Relaxed structures: ScInGaN3

One point defect at a time was put into ScInGaN3: N vacancy (next to 3 Ga, 1 In and 2 Sc); Sc vacancy; H interstitial. The perfect cell has 24 atoms. Its lattice was held, and the atoms relaxed.

ScInGaN3 (C2/m), relaxed in r2SCAN:
{"group": "C2/m", "cell": {"a": 16.386, "b": 3.182, "c": 5.42, "beta": 109.2}, "sites": [["Ga", "2a", 0, 0, 0], ["Ga", "2d", 0, 0.5, 0.5], ["In", "4i", 0.1644, 0.5, 0.0011], ["N", "4i", 0.0746, 0, 0.7456], ["N", "4i", 0.0772, 0.5, 0.251], ["N", "4i", 0.2474, 0.5, 0.7358], ["Sc", "4i", 0.1623, 0, 0.496]]}

ScInGaN3 (C2/m), relaxed in PBEsol:
{"group": "C2/m", "cell": {"a": 16.353, "b": 3.175, "c": 5.4, "beta": 109.25}, "sites": [["Ga", "2a", 0, 0, 0], ["Ga", "2d", 0, 0.5, 0.5], ["In", "4i", 0.1646, 0.5, 0.0016], ["N", "4i", 0.0745, 0, 0.7454], ["N", "4i", 0.0775, 0.5, 0.2519], ["N", "4i", 0.2471, 0.5, 0.7337], ["Sc", "4i", 0.1623, 0, 0.4956]]}

A neutral N vacancy (next to 3 Ga, 1 In and 2 Sc) in ScInGaN3 (C2/m), 24-atom cell, relaxed in r2SCAN:
23
Lattice="-1.8016 -3.1823 5.1119 1.8016 -3.1823 -5.1119 8.193 1.5912 0.0304" pbc="T T T"
N 8.306 -1.594 -3.803
N 5.465 -3.183 -3.733
Sc 6.424 -1.542 -2.599
Sc 3.585 -3.189 -2.529
Ga 9.084 0.002 -2.503
Ga 8.989 -3.18 -2.447
N 4.499 -1.575 -1.374
N 1.633 -3.167 -1.256
N 7.361 -0.006 -1.251
In 5.752 -3.186 -0.174
In 2.69 -4.763 0.016
In 2.741 -1.604 0.024
In 5.488 0.005 -0.002
Ga 0.029 -3.07 0.113
Ga 0.041 -0.098 0.125
N 0.77 -4.775 1.257
N 3.683 -3.184 1.349
N 0.795 -1.588 1.316
N 6.5 -1.594 1.303
Sc 4.634 -1.643 2.52
Sc 1.767 -3.18 2.563
N 2.678 -1.61 3.746
N -0.174 -3.195 3.857

A neutral N vacancy (next to 3 Ga, 1 In and 2 Sc) in ScInGaN3 (C2/m), 24-atom cell, relaxed in PBEsol:
23
Lattice="-1.7984 -3.1755 5.0916 1.7984 -3.1755 -5.0916 8.1762 1.5877 0.0295" pbc="T T T"
N 8.284 -1.597 -3.777
N 5.453 -3.177 -3.705
Sc 6.404 -1.531 -2.597
Sc 3.578 -3.182 -2.52
Ga 9.062 0.002 -2.495
Ga 8.982 -3.171 -2.44
N 4.496 -1.577 -1.377
N 1.629 -3.157 -1.251
N 7.34 -0.007 -1.248
In 5.762 -3.18 -0.195
In 2.69 -4.752 0.019
In 2.741 -1.601 0.025
In 5.473 0.005 -0.004
Ga 0.029 -3.066 0.109
Ga 0.039 -0.094 0.12
N 0.768 -4.763 1.254
N 0.794 -1.584 1.321
N 6.481 -1.589 1.307
N 3.673 -3.176 1.358
Sc 4.619 -1.646 2.504
Sc 1.762 -3.173 2.551
N 2.671 -1.605 3.722
N -0.177 -3.186 3.841

A neutral Sc vacancy in ScInGaN3 (C2/m), 24-atom cell, spin-polarized, relaxed in r2SCAN:
23
Lattice="-1.8016 -3.1823 5.1119 1.8016 -3.1823 -5.1119 8.193 1.5912 0.0304" pbc="T T T"
Ga 1.852 -3.166 -5.036
N 8.32 -1.561 -3.781
Ga 0.967 -4.728 -2.522
Ga 0.984 -1.66 -2.542
Sc 6.38 -1.615 -2.543
N 7.348 -3.185 -1.293
N 4.58 -1.506 -1.272
N 7.4 -0.008 -1.253
N 1.577 -3.174 -1.235
In 2.696 -4.785 0.029
In 5.439 -3.191 -0.044
Ga 8.117 -1.691 -0.043
In 2.692 -1.594 0.021
In 5.574 0.013 0.047
N 0.736 -4.678 1.209
N 0.753 -1.577 1.265
N 6.519 -1.587 1.308
N 3.757 -0.01 1.311
N 3.643 -3.183 1.357
Sc 1.769 -3.204 2.563
Sc 4.595 -1.57 2.59
N -0.121 -3.171 3.824
N 2.779 -1.68 3.83

A neutral Sc vacancy in ScInGaN3 (C2/m), 24-atom cell, spin-polarized, relaxed in PBEsol (doubtful):
23
Lattice="-1.7984 -3.1755 5.0916 1.7984 -3.1755 -5.0916 8.1762 1.5877 0.0295" pbc="T T T"
Ga 1.859 -3.162 -5.007
N 8.308 -1.56 -3.765
Ga 1.003 -4.672 -2.492
Ga 0.977 -1.638 -2.533
Sc 6.354 -1.615 -2.511
N 7.353 -3.193 -1.317
N 4.567 -1.504 -1.282
N 7.362 -0.001 -1.289
N 1.582 -3.159 -1.225
In 5.43 -3.183 -0.064
In 2.695 -4.771 0.047
In 2.685 -1.579 0.043
Ga 8.144 -1.591 0.039
In 5.55 0.002 0.038
N 0.728 -4.685 1.193
N 0.712 -1.655 1.205
N 6.465 -1.651 1.286
N 3.758 -0.006 1.316
N 3.625 -3.181 1.369
Sc 1.758 -3.175 2.552
Sc 4.602 -1.576 2.571
N -0.119 -3.163 3.798
N 2.78 -1.678 3.821

A neutral H interstitial in ScInGaN3 (C2/m), 24-atom cell, relaxed in r2SCAN:
25
Lattice="-1.8016 -3.1823 5.1119 1.8016 -3.1823 -5.1119 8.193 1.5912 0.0304" pbc="T T T"
N 8.333 -1.531 -3.8
N 5.461 -3.119 -3.732
Ga 0.921 -4.711 -2.553
Sc 3.598 -3.127 -2.517
Sc 6.413 -1.562 -2.518
N 7.333 0.067 -1.371
N 4.552 -4.711 -1.324
N 1.665 -3.123 -1.253
N 4.54 -1.528 -1.316
N 7.409 -3.116 -1.196
H 7.912 0.061 -0.533
In 2.751 -4.709 0.029
In 5.499 -3.113 0.041
In 2.676 -1.528 0.031
In 5.504 0.058 0.033
Ga 0.064 -6.101 0.13
Ga 0.07 -3.319 0.136
N 0.839 -4.712 1.347
N 0.783 -1.53 1.26
N 6.535 -1.526 1.316
N 3.666 -3.118 1.39
Ga -0.889 -4.707 2.591
Sc 1.816 -3.111 2.589
Sc 4.614 -1.494 2.586
N -0.138 -3.111 3.86

A neutral H interstitial in ScInGaN3 (C2/m), 24-atom cell, relaxed in PBEsol:
25
Lattice="-1.7984 -3.1755 5.0916 1.7984 -3.1755 -5.0916 8.1762 1.5877 0.0295" pbc="T T T"
N 8.315 -1.525 -3.785
N 5.452 -3.114 -3.702
Ga 0.919 -4.701 -2.545
Sc 3.588 -3.12 -2.509
Sc 6.402 -1.557 -2.51
N 7.314 0.065 -1.363
N 4.54 -4.7 -1.338
N 4.526 -1.524 -1.328
N 1.661 -3.119 -1.249
N 7.388 -3.11 -1.204
H 7.904 0.063 -0.511
In 2.75 -4.699 0.031
In 5.484 -3.105 0.035
In 2.674 -1.525 0.033
In 5.491 0.058 0.028
Ga 0.064 -6.084 0.127
Ga 0.069 -3.314 0.13
N 0.783 -1.525 1.255
N 6.521 -1.524 1.31
N 0.844 -4.701 1.35
N 3.662 -3.111 1.401
Ga -0.89 -4.697 2.583
Sc 1.81 -3.105 2.577
Sc 4.605 -1.492 2.573
N -0.139 -3.104 3.844
